Relaxed structures: HfTiSnS6

Sheets with different numbers of (0001) layers were taken from layered HfTiSnS6, stacked as in the bulk. Each sheet stands free in vacuum, and its atoms and in-plane lattice relaxed.

HfTiSnS6 (R3), relaxed in rVV10:
{"group": "R3", "cell": {"a": 6.293, "c": 17.51}, "sites": [["Hf", "3a", 0, 0, 0.6699], ["S", "9b", 0.0135, 0.671, 0.5837], ["S", "9b", 0.0205, 0.3486, 0.7498], ["Sn", "3a", 0, 0, 0.3373], ["Ti", "3a", 0, 0, 0.9922]]}

A sheet of HfTiSnS6 (R3), 1 layer, relaxed in rVV10:
9
Lattice="6.2878 0 0 -3.1439 5.4454 0 0 0 15.9105" pbc="T T F"
S -1.003 1.776 6.503
S 2.107 3.689 6.503
S -1.104 5.426 6.503
Ti 0 0 7.778
Sn 3.144 1.815 8.047
Hf 0 3.63 8.039
S 0.961 1.719 9.413
S -2.136 3.753 9.413
S 1.175 5.419 9.413

A sheet of HfTiSnS6 (R3), 1 layer, relaxed in r2SCAN+D3(BJ) (doubtful):
9
Lattice="6.2057 0 0 -3.1029 5.3743 0 0 0 15.9105" pbc="T T F"
S -0.987 1.726 6.521
S 2.101 3.656 6.521
S -1.114 5.366 6.521
Ti 0 0 7.954
Sn 3.103 1.791 7.958
Hf 0 3.583 7.958
S 0.987 1.725 9.392
S -2.102 3.657 9.392
S 1.115 5.366 9.392

A sheet of HfTiSnS6 (R3), 2 layers, relaxed in rVV10:
18
Lattice="6.289 0 0 -3.1445 5.4464 0 0 0 21.7638" pbc="T T F"
S -0.964 1.722 6.507
S 2.135 3.751 6.507
S -1.171 5.42 6.507
Sn 3.144 1.815 7.875
Hf 0 3.631 7.884
Ti 0 0 8.136
S 0.997 1.773 9.418
S -2.107 3.696 9.418
S 1.11 5.423 9.418
S 2.108 0.062 12.348
S 5.181 1.795 12.348
S 2.144 3.589 12.348
Ti 3.144 1.815 13.629
Hf 0 0 13.882
Sn 0 3.631 13.895
S 4.154 0.122 15.26
S 1.173 1.788 15.26
S 4.106 3.537 15.26

A sheet of HfTiSnS6 (R3), 2 layers, relaxed in r2SCAN+D3(BJ):
18
Lattice="6.203 0 0 -3.1015 5.3719 0 0 0 21.7638" pbc="T T F"
S -0.978 1.712 6.511
S 2.108 3.669 6.511
S -1.13 5.363 6.511
Sn 3.101 1.791 7.907
Hf 0 3.581 7.908
Ti 0 0 8.028
S 0.993 1.738 9.38
S -2.093 3.643 9.38
S 1.1 5.363 9.38
S 2.094 0.059 12.387
S 5.105 1.783 12.387
S 2.106 3.529 12.387
Ti 3.101 1.791 13.738
Hf 0 0 13.857
Sn 0 3.581 13.863
S 4.096 0.089 15.256
S 1.131 1.78 15.256
S 4.078 3.502 15.256
